Computed properties of HfZr2NbC2N2 (P-6m2)

HfZr2NbC2N2 was derived from HfZr2NbN4 (P-6m2; itself made from ZrN by substitution) by making a 2 + 2 superlattice of N and C (0001) planes.

How was it computed?
We optimised the atoms and lattice with plane-wave PBEsol in VASP, keeping the symmetry. For comparison we relaxed it with the machine-learned potential PET-OMat-S.

Computing times, on virtual CPUs of a shared server
Method | k-points | One run
PBEsol (VASP) | 15×15×4 | 4 min on 1 CPU
SCAN (VASP) | 15×15×4 | 8.2 min on 2 CPUs
PET-OMat-S | n/a | under 1 s on 1 CPU
One run is the wall time to compute the 8-atom cell from scratch, at fixed geometry with those k-points, plus any analysis of its bands, orbitals and charges, which differs between methods.

The density of states is a broadened average over interpolated bands, and can be 20% or more from the value at the Fermi level itself. The formation energy's elemental references include diamond-cubic C.

Where are the atoms?
The crystal is hexagonal (P-6m2). Its primitive cell in extended XYZ format, in Å:
8
Lattice="3.1606 0 0 -1.5803 2.7372 0 0 0 10.8116" pbc="T T T"
C 1.58 0.912 9.525
C 1.58 0.912 1.287
N 1.58 0.912 4.089
N 1.58 0.912 6.723
Zr 0 1.825 2.642
Zr 0 1.825 8.17
Nb 0 0 0
Hf 0 0 5.406

What is known of its stability?
At 0 K, PET-OMat-S finds no imaginary vibration in a supercell of 32 atoms.

What does the calculation predict?
Property | Method and value
Formation energy (eV/atom) | PBEsol gives −1.311, PET-OMat-S gives −1.208
Volume per atom (Å³) | PBEsol gives 11.69, PET-OMat-S gives 12.06
Bulk modulus (GPa) | PET-OMat-S gives 237
Density of states within 0.4 eV of E_F (states/eV per atom) | PBEsol gives 0.31

It has no band gap in PBEsol.